Relaxed structures: Ta8Pt

In Ta8Pt, one Ta atom in 32 (next to 8 Ta) was replaced by Ti, Zr or W. All runs used one cell of 36 atoms, in which the atoms and the lattice relaxed.

Ta8Pt (Fmmm), relaxed in PBEsol:
{"group": "Fmmm", "cell": {"a": 4.628, "b": 9.826, "c": 13.649}, "sites": [["Pt", "4a", 0, 0, 0], ["Ta", "8h", 0, 0.1657, 0.5], ["Ta", "8i", 0, 0, 0.3343], ["Ta", "16m", 0, 0.1662, 0.1666]]}

Ti substituting for Ta (next to 8 Ta) in Ta8Pt (Fmmm), 1 in 32, relaxed in r2SCAN:
{"group": "Imm2", "cell": {"a": 9.326, "b": 9.901, "c": 13.688}, "sites": [["Pt", "2a", 0, 0, 0.75], ["Pt", "2b", 0, 0.5, 0.2501], ["Pt", "4c", 0.2486, 0, 0.2509], ["Ta", "2a", 0, 0, 0.084], ["Ta", "2b", 0, 0.5, 0.5844], ["Ta", "2b", 0, 0.5, 0.9161], ["Ta", "4c", 0.2481, 0, 0.5824], ["Ta", "4c", 0.2493, 0.5, 0.4159], ["Ta", "4d", 0, 0.1649, 0.2496], ["Ta", "4d", 0, 0.1661, 0.9167], ["Ta", "4d", 0, 0.1671, 0.584], ["Ta", "4d", 0, 0.3317, 0.4165], ["Ta", "4d", 0, 0.3341, 0.0832], ["Ta", "4d", 0, 0.3342, 0.7501], ["Ta", "8e", 0.2494, 0.3345, 0.2499], ["Ta", "8e", 0.2499, 0.3339, 0.9167], ["Ta", "8e", 0.2499, 0.3338, 0.5832], ["Ti", "2a", 0, 0, 0.4184]]}

Ti substituting for Ta (next to 8 Ta) in Ta8Pt (Fmmm), 1 in 32, relaxed in PBEsol:
{"group": "Imm2", "cell": {"a": 9.256, "b": 9.815, "c": 13.638}, "sites": [["Pt", "2a", 0, 0, 0.7501], ["Pt", "2b", 0, 0.5, 0.2504], ["Pt", "4c", 0.249, 0, 0.2506], ["Ta", "2a", 0, 0, 0.0842], ["Ta", "2b", 0, 0.5, 0.5846], ["Ta", "2b", 0, 0.5, 0.9158], ["Ta", "4c", 0.2484, 0, 0.5831], ["Ta", "4c", 0.2494, 0.5, 0.4157], ["Ta", "4d", 0, 0.1648, 0.2498], ["Ta", "4d", 0, 0.1663, 0.9167], ["Ta", "4d", 0, 0.1669, 0.5837], ["Ta", "4d", 0, 0.3318, 0.4165], ["Ta", "4d", 0, 0.3339, 0.75], ["Ta", "4d", 0, 0.334, 0.0835], ["Ta", "8e", 0.2495, 0.3343, 0.2499], ["Ta", "8e", 0.2498, 0.3337, 0.5832], ["Ta", "8e", 0.25, 0.334, 0.9166], ["Ti", "2a", 0, 0, 0.4168]]}

Zr substituting for Ta (next to 8 Ta) in Ta8Pt (Fmmm), 1 in 32, relaxed in r2SCAN:
{"group": "Imm2", "cell": {"a": 9.355, "b": 9.917, "c": 13.718}, "sites": [["Pt", "2a", 0, 0, 0.7505], ["Pt", "2b", 0, 0.5, 0.2501], ["Pt", "4c", 0.2495, 0.5, 0.7497], ["Ta", "2a", 0, 0, 0.0838], ["Ta", "2b", 0, 0.5, 0.5839], ["Ta", "2b", 0, 0.5, 0.9164], ["Ta", "4c", 0.2492, 0, 0.5837], ["Ta", "4c", 0.2498, 0.5, 0.416], ["Ta", "4d", 0, 0.1658, 0.9169], ["Ta", "4d", 0, 0.1677, 0.2473], ["Ta", "4d", 0, 0.1689, 0.5853], ["Ta", "4d", 0, 0.3337, 0.4167], ["Ta", "4d", 0, 0.3342, 0.0835], ["Ta", "4d", 0, 0.3346, 0.75], ["Ta", "8e", 0.2471, 0.3317, 0.917], ["Ta", "8e", 0.2497, 0.3343, 0.5835], ["Ta", "8e", 0.2499, 0.3346, 0.2501], ["Zr", "2a", 0, 0, 0.4148]]}

Zr substituting for Ta (next to 8 Ta) in Ta8Pt (Fmmm), 1 in 32, relaxed in PBEsol:
{"group": "Imm2", "cell": {"a": 9.28, "b": 9.834, "c": 13.669}, "sites": [["Pt", "2a", 0, 0, 0.7504], ["Pt", "2b", 0, 0.5, 0.2502], ["Pt", "4c", 0.2495, 0.5, 0.7497], ["Ta", "2a", 0, 0, 0.0842], ["Ta", "2b", 0, 0.5, 0.5843], ["Ta", "2b", 0, 0.5, 0.916], ["Ta", "4c", 0.2495, 0, 0.5843], ["Ta", "4c", 0.2499, 0.5, 0.4157], ["Ta", "4d", 0, 0.1659, 0.9168], ["Ta", "4d", 0, 0.1676, 0.2478], ["Ta", "4d", 0, 0.1686, 0.5851], ["Ta", "4d", 0, 0.3339, 0.4167], ["Ta", "4d", 0, 0.3341, 0.0836], ["Ta", "4d", 0, 0.3344, 0.7499], ["Ta", "8e", 0.2473, 0.332, 0.9168], ["Ta", "8e", 0.2497, 0.3341, 0.5835], ["Ta", "8e", 0.25, 0.3344, 0.2501], ["Zr", "2a", 0, 0, 0.4143]]}

W substituting for Ta (next to 8 Ta) in Ta8Pt (Fmmm), 1 in 32, relaxed in r2SCAN:
{"group": "Imm2", "cell": {"a": 9.299, "b": 9.903, "c": 13.696}, "sites": [["Pt", "2a", 0, 0, 0.7498], ["Pt", "2b", 0, 0.5, 0.2499], ["Pt", "4c", 0.2498, 0.5, 0.7496], ["Ta", "2a", 0, 0, 0.0842], ["Ta", "2b", 0, 0.5, 0.5843], ["Ta", "2b", 0, 0.5, 0.9158], ["Ta", "4c", 0.2493, 0.5, 0.0845], ["Ta", "4c", 0.2497, 0, 0.916], ["Ta", "4d", 0, 0.1635, 0.2518], ["Ta", "4d", 0, 0.1643, 0.5821], ["Ta", "4d", 0, 0.1665, 0.9166], ["Ta", "4d", 0, 0.3336, 0.083], ["Ta", "4d", 0, 0.3345, 0.7502], ["Ta", "4d", 0, 0.3349, 0.4166], ["Ta", "8e", 0.2474, 0.1645, 0.4166], ["Ta", "8e", 0.2499, 0.1667, 0.0832], ["Ta", "8e", 0.25, 0.3343, 0.2501], ["W", "2a", 0, 0, 0.4157]]}

W substituting for Ta (next to 8 Ta) in Ta8Pt (Fmmm), 1 in 32, relaxed in PBEsol:
{"group": "Imm2", "cell": {"a": 9.223, "b": 9.82, "c": 13.657}, "sites": [["Pt", "2a", 0, 0, 0.7499], ["Pt", "2b", 0, 0.5, 0.2498], ["Pt", "4c", 0.2498, 0.5, 0.7496], ["Ta", "2a", 0, 0, 0.0846], ["Ta", "2b", 0, 0.5, 0.5847], ["Ta", "2b", 0, 0.5, 0.9154], ["Ta", "4c", 0.2496, 0.5, 0.0847], ["Ta", "4c", 0.2499, 0, 0.9156], ["Ta", "4d", 0, 0.1638, 0.2516], ["Ta", "4d", 0, 0.1644, 0.5823], ["Ta", "4d", 0, 0.1665, 0.9165], ["Ta", "4d", 0, 0.3337, 0.0831], ["Ta", "4d", 0, 0.3342, 0.7502], ["Ta", "4d", 0, 0.3345, 0.4165], ["Ta", "8e", 0.2476, 0.1646, 0.4165], ["Ta", "8e", 0.2499, 0.1667, 0.0833], ["Ta", "8e", 0.2499, 0.3341, 0.2501], ["W", "2a", 0, 0, 0.4154]]}
